Relaxed structures: CdSnSiGeO7

Biaxial strain was applied to CdSnSiGeO7 in the (001) plane. Positive strain is tensile. Indices refer to the conventional cell of the ordered crystal (P1). The atoms and the rest of the lattice relaxed, so that the only stress is the imposed one.

CdSnSiGeO7 (P1), -2% biaxial strain in the (001) plane, relaxed in PBE (VASP):
11
Lattice="-0.6798 -1.3198 -5.517 -0.833 5.372 -0.0056 4.7153 -0.0001 0.0046" pbc="T T T"
O 2.427 2.126 -5.405
O 1.714 -0.763 -5.169
Ge 1.568 3.211 -4.326
Cd 3.764 0.677 -4.073
O 0.305 2.402 -3.425
O 2.686 4.051 -3.225
O 2.782 1.522 -2.12
O 1.002 -0.406 -1.801
Sn -0.762 3.194 -1.792
Si 1.656 0.895 -1.103
O 0.547 2.033 -0.665

CdSnSiGeO7 (P1), -1% biaxial strain in the (001) plane, relaxed in PBE (VASP):
11
Lattice="-0.6836 -1.3358 -5.4551 -0.8415 5.4268 -0.0027 4.7634 -0.0001 0.002" pbc="T T T"
O 2.458 2.14 -5.337
O 1.75 -0.78 -5.119
Ge 1.592 3.243 -4.275
Cd 3.808 0.676 -4.009
O 0.303 2.439 -3.399
O 2.712 4.089 -3.177
O 2.798 1.553 -2.108
O 1.008 -0.407 -1.785
Sn -0.762 3.227 -1.769
Si 1.671 0.902 -1.099
O 0.552 2.037 -0.656

CdSnSiGeO7 (P1), +1% biaxial strain in the (001) plane, relaxed in PBE (VASP):
11
Lattice="-0.6933 -1.3676 -5.3351 -0.8585 5.5364 0.0029 4.8596 -0.0001 -0.0017" pbc="T T T"
O 2.518 2.172 -5.205
O 1.812 -0.818 -5.018
Ge 1.638 3.305 -4.176
Cd 3.899 0.675 -3.882
O 0.303 2.51 -3.346
O 2.764 4.165 -3.089
O 2.829 1.61 -2.081
O 1.015 -0.403 -1.758
Sn -0.762 3.295 -1.727
Si 1.698 0.918 -1.089
O 0.561 2.048 -0.636

CdSnSiGeO7 (P1), +2% biaxial strain in the (001) plane, relaxed in PBE (VASP):
11
Lattice="-0.6987 -1.3839 -5.276 -0.867 5.5912 0.006 4.9077 -0.0001 -0.003" pbc="T T T"
O 2.55 2.188 -5.139
O 1.839 -0.843 -4.97
Ge 1.661 3.335 -4.127
Cd 3.953 0.672 -3.814
O 0.304 2.546 -3.317
O 2.789 4.202 -3.044
O 2.844 1.636 -2.067
O 1.012 -0.396 -1.75
Sn -0.764 3.33 -1.706
Si 1.71 0.926 -1.084
O 0.567 2.056 -0.624

CdSnSiGeO7 (P1), +2% biaxial strain in the (001) plane, other dimensions held, relaxed in PBE (VASP):
11
Lattice="-0.702 -1.3786 -5.3946 -0.867 5.5912 0 4.9077 -0.0001 0" pbc="T T T"
O 2.543 2.206 -5.265
O 1.829 -0.836 -5.083
Ge 1.655 3.347 -4.228
Cd 3.918 0.701 -3.929
O 0.313 2.55 -3.381
O 2.803 4.204 -3.145
O 2.851 1.625 -2.088
O 1.031 -0.413 -1.758
Sn -0.77 3.328 -1.751
Si 1.712 0.921 -1.094
O 0.56 2.052 -0.646
